Relaxed structures: Pb2ZrTiO6

One point defect at a time was put into Pb2ZrTiO6: O vacancy (next to 2 Zr); O vacancy (next to 1 Zr). The perfect cell has 30 atoms. Its lattice was held, and the atoms relaxed.

A neutral O vacancy (next to 2 Zr) in Pb2ZrTiO6 (Pmm2), 30-atom cell, relaxed in PBEsol (Quantum ESPRESSO):
29
Lattice="4.0076 0 4.2737 0 7.9335 0 -8.0153 0 4.2737" pbc="T T T"
Ti -1.978 3.967 1.754
Zr -2.041 0 1.868
O -0.001 3.967 2.118
O -1.992 2.061 2.158
O 1.997 2.056 2.163
O -4.002 3.967 2.175
O -1.992 5.873 2.158
O 1.997 5.877 2.163
O -3.997 0 2.309
Pb -0.011 1.944 3.67
Pb -4.021 2.146 3.735
Pb -4.021 5.787 3.735
Pb -0.011 5.99 3.67
O -1.878 0 4.149
O -6.164 0 4.179
O 2.024 0 4.171
O -5.984 3.967 4.326
O -2.082 3.967 4.297
O 2.056 3.967 4.274
Zr -5.994 0 6.123
Zr -1.993 0 6.125
Ti -6.022 3.967 6.1
Ti -2.031 3.967 6.05
O -4.018 0 6.425
O -4.001 3.967 6.43
O -2 2.072 6.482
O -2 5.862 6.482
Pb -3.985 2.055 8.046
Pb -3.985 5.878 8.046

A neutral O vacancy (next to 1 Zr) in Pb2ZrTiO6 (Pmm2), 30-atom cell, relaxed in PBEsol (Quantum ESPRESSO):
29
Lattice="4.0076 0 4.2737 0 7.9335 0 -8.0153 0 4.2737" pbc="T T T"
Ti -2.059 3.967 1.611
Zr -2.062 0 1.873
O -0.045 0 1.983
O 1.832 2.07 2.04
O 1.832 5.864 2.04
O -2.122 2.085 2.111
O -0.205 3.967 2.06
O -2.122 5.849 2.111
O -4.029 3.967 2.17
O -4.063 0 2.381
Pb -0.089 2.18 3.649
Pb -0.089 5.754 3.649
Pb -3.986 2.109 3.751
Pb -3.986 5.825 3.751
O -1.911 0 4.083
O 1.805 0 4.147
Pb -7.529 1.891 4.13
O 1.786 3.967 4.097
Pb -7.529 6.043 4.13
O -5.986 3.967 4.345
O -1.983 3.967 4.35
Zr -1.98 0 6.016
Ti -1.994 3.967 6.114
Ti -5.784 3.967 6.198
Zr -5.959 0 6.445
O -3.979 0 6.37
O -3.981 3.967 6.355
O -1.959 2.053 6.476
O -1.959 5.881 6.476
